Relaxed structures: Fe3Pt2Ni5

The amount of Co in Fe3Pt2Ni5 was varied, by putting it in place of one Ni atom (site 2 of 3) in cells of 20 and 10 atoms. In each cell the atoms and the lattice relaxed.

Fe3Pt2Ni5 (P4/mmm), spin-polarized, relaxed in AM05 (VASP):
{"group": "P4/mmm", "cell": {"a": 2.574, "c": 17.63}, "sites": [["Fe", "1a", 0, 0, 0], ["Fe", "2g", 0, 0, 0.4046], ["Ni", "1d", 0.5, 0.5, 0.5], ["Ni", "2h", 0.5, 0.5, 0.0946], ["Ni", "2h", 0.5, 0.5, 0.3096], ["Pt", "2g", 0, 0, 0.2021]]}

Co substituting for Ni (site 2 of 3) in Fe3Pt2Ni5 (P4/mmm), 10% Co, spin-polarized, relaxed in PBEsol (our DFT code):
20
Lattice="-2.5881 2.5881 0 -2.5881 -2.5881 0 2.5881 0 17.5407" pbc="T T T"
Fe -2.588 0 0.003
Fe 0 0 0.003
Ni -1.294 -1.294 1.665
Ni -1.294 1.294 1.673
Pt -2.588 0 3.562
Pt 0 0 3.562
Ni -1.294 1.294 5.406
Co -1.294 -1.294 5.455
Fe -2.588 0 7.091
Fe 0 0 7.091
Ni -1.294 -1.294 8.763
Ni -1.294 1.294 8.76
Fe -2.588 0 10.441
Fe 0 0 10.441
Ni -1.294 -1.294 12.099
Ni -1.294 1.294 12.105
Pt -2.588 0 13.992
Pt 0 0 13.992
Ni -1.294 -1.294 15.88
Ni -1.294 1.294 15.883

Co substituting for Ni (site 2 of 3) in Fe3Pt2Ni5 (P4/mmm), 20% Co, spin-polarized, relaxed in PBEsol (our DFT code):
10
Lattice="2.583 0 0 0 2.583 0 0 0 17.6263" pbc="T T T"
Fe 0 0 -0.001
Ni 1.292 1.292 1.669
Pt 0 0 3.58
Co 1.292 1.292 5.438
Fe 0 0 7.138
Ni 1.292 1.292 8.813
Fe 0 0 10.498
Ni 1.292 1.292 12.16
Pt 0 0 14.062
Ni 1.292 1.292 15.961

Co substituting for Ni (site 2 of 3) in Fe3Pt2Ni5 (P4/mmm), 20% Co, spin-polarized, relaxed in AM05 (VASP):
10
Lattice="2.5776 0 0 0 2.5776 0 0 0 17.5967" pbc="T T T"
Fe 0 0 -0.001
Ni 1.289 1.289 1.67
Pt 0 0 3.574
Co 1.289 1.289 5.424
Fe 0 0 7.123
Ni 1.289 1.289 8.798
Fe 0 0 10.482
Ni 1.289 1.289 12.144
Pt 0 0 14.039
Ni 1.289 1.289 15.932
